Relaxed structures: C10H6S2

In C10H6S2, every S atom was replaced by O, Se or Te. Each began in the structure of C10H6S2, and the atoms and the lattice relaxed within its symmetry.

C10H6O2 (P-1), relaxed in rVV10 (our DFT code):
{"group": "P-1", "cell": {"a": 5.757, "b": 7.129, "c": 8.944, "alpha": 105.02, "beta": 98.65, "gamma": 91.77}, "sites": [["C", "2i", 0.0486, 0.3306, 0.6276], ["C", "2i", 0.0895, 0.5343, 0.154], ["C", "2i", 0.1376, 0.405, 0.8909], ["C", "2i", 0.2205, 0.3172, 0.746], ["C", "2i", 0.2327, 0.4402, 0.0508], ["C", "2i", 0.2631, 0.904, 0.9702], ["C", "2i", 0.3009, 0.0507, 0.2749], ["C", "2i", 0.3716, 0.0067, 0.1222], ["C", "2i", 0.3976, 0.9019, 0.8537], ["C", "2i", 0.4835, 0.1617, 0.3773], ["H", "2i", 0.0328, 0.2882, 0.5009], ["H", "2i", 0.0873, 0.8314, 0.9457], ["H", "2i", 0.135, 0.0052, 0.3034], ["H", "2i", 0.3876, 0.2536, 0.7333], ["H", "2i", 0.4054, 0.3966, 0.0906], ["H", "2i", 0.4886, 0.7696, 0.4977], ["O", "2i", 0.144, 0.5803, 0.3163], ["O", "2i", 0.3291, 0.8066, 0.6963]]}

C10H6O2 (P-1), relaxed in r2SCAN+D3(BJ) (our DFT code):
{"group": "P-1", "cell": {"a": 5.759, "b": 7.148, "c": 8.932, "alpha": 104.71, "beta": 98.82, "gamma": 91.69}, "sites": [["C", "2i", 0.0479, 0.3301, 0.6309], ["C", "2i", 0.089, 0.5355, 0.1534], ["C", "2i", 0.1373, 0.4056, 0.8927], ["C", "2i", 0.2199, 0.3181, 0.7489], ["C", "2i", 0.232, 0.4419, 0.0519], ["C", "2i", 0.2648, 0.9037, 0.9693], ["C", "2i", 0.2998, 0.0489, 0.2719], ["C", "2i", 0.3712, 0.0058, 0.1204], ["C", "2i", 0.3998, 0.9026, 0.8544], ["C", "2i", 0.4807, 0.1592, 0.3739], ["H", "2i", 0.0318, 0.2871, 0.505], ["H", "2i", 0.0907, 0.831, 0.9443], ["H", "2i", 0.1349, 0.0033, 0.2997], ["H", "2i", 0.3861, 0.2553, 0.7369], ["H", "2i", 0.404, 0.3995, 0.0925], ["H", "2i", 0.4926, 0.7733, 0.502], ["O", "2i", 0.1426, 0.5824, 0.3141], ["O", "2i", 0.3341, 0.809, 0.6986]]}

C10H6Se2 (P-1), held on the lattice of C10H6S2, relaxed in HSE06+D3 (VASP):
{"group": "P-1", "cell": {"a": 5.792, "b": 7.778, "c": 9.587, "alpha": 98.96, "beta": 99.96, "gamma": 91.72}, "sites": [["C", "2i", 0.087, 0.3439, 0.6471], ["C", "2i", 0.0995, 0.5132, 0.1421], ["C", "2i", 0.122, 0.4179, 0.8966], ["C", "2i", 0.2203, 0.3392, 0.7761], ["C", "2i", 0.2217, 0.4318, 0.0414], ["C", "2i", 0.2607, 0.9941, 0.2327], ["C", "2i", 0.2783, 0.9055, 0.9696], ["C", "2i", 0.3688, 0.9897, 0.1085], ["C", "2i", 0.3862, 0.0849, 0.3546], ["C", "2i", 0.4094, 0.9173, 0.8638], ["H", "2i", 0.0915, 0.9286, 0.2288], ["H", "2i", 0.1099, 0.833, 0.947], ["H", "2i", 0.127, 0.295, 0.543], ["H", "2i", 0.3401, 0.1021, 0.4599], ["H", "2i", 0.3885, 0.281, 0.7885], ["H", "2i", 0.3903, 0.3791, 0.0725], ["Se", "2i", 0.194, 0.5472, 0.342], ["Se", "2i", 0.3275, 0.8178, 0.6697]]}

C10H6Se2 (P-1), held on the lattice of C10H6S2, relaxed in rVV10 (our DFT code):
{"group": "P-1", "cell": {"a": 5.71, "b": 7.587, "c": 9.489, "alpha": 98.02, "beta": 100.25, "gamma": 91.82}, "sites": [["C", "2i", 0.0885, 0.3405, 0.6423], ["C", "2i", 0.1035, 0.5137, 0.1441], ["C", "2i", 0.125, 0.417, 0.8954], ["C", "2i", 0.2253, 0.3374, 0.7743], ["C", "2i", 0.2288, 0.4319, 0.0428], ["C", "2i", 0.2562, 0.9975, 0.2367], ["C", "2i", 0.2714, 0.905, 0.9705], ["C", "2i", 0.3661, 0.9915, 0.1109], ["C", "2i", 0.3855, 0.0898, 0.3604], ["C", "2i", 0.4052, 0.9155, 0.863], ["H", "2i", 0.0824, 0.9317, 0.2331], ["H", "2i", 0.098, 0.8321, 0.9484], ["H", "2i", 0.1292, 0.2909, 0.5372], ["H", "2i", 0.3405, 0.1069, 0.4675], ["H", "2i", 0.3985, 0.2792, 0.7883], ["H", "2i", 0.4026, 0.3795, 0.075], ["Se", "2i", 0.2037, 0.5479, 0.3492], ["Se", "2i", 0.3163, 0.8127, 0.6648]]}

C10H6Se2 (P-1), held on the lattice of C10H6S2, relaxed in r2SCAN+D3(BJ) (our DFT code):
{"group": "P-1", "cell": {"a": 5.72, "b": 7.578, "c": 9.483, "alpha": 98.1, "beta": 100.37, "gamma": 91.85}, "sites": [["C", "2i", 0.0868, 0.3417, 0.6444], ["C", "2i", 0.1032, 0.5147, 0.1437], ["C", "2i", 0.1245, 0.4177, 0.8962], ["C", "2i", 0.224, 0.339, 0.7756], ["C", "2i", 0.228, 0.4335, 0.043], ["C", "2i", 0.2594, 0.9979, 0.2357], ["C", "2i", 0.2721, 0.9063, 0.9702], ["C", "2i", 0.3675, 0.9915, 0.1101], ["C", "2i", 0.3899, 0.0897, 0.3585], ["C", "2i", 0.4046, 0.9167, 0.8632], ["H", "2i", 0.0867, 0.933, 0.2323], ["H", "2i", 0.0996, 0.8346, 0.9481], ["H", "2i", 0.1268, 0.293, 0.5397], ["H", "2i", 0.346, 0.1078, 0.4652], ["H", "2i", 0.3962, 0.2817, 0.789], ["H", "2i", 0.401, 0.3824, 0.0752], ["Se", "2i", 0.2016, 0.5501, 0.3464], ["Se", "2i", 0.3167, 0.8155, 0.6674]]}
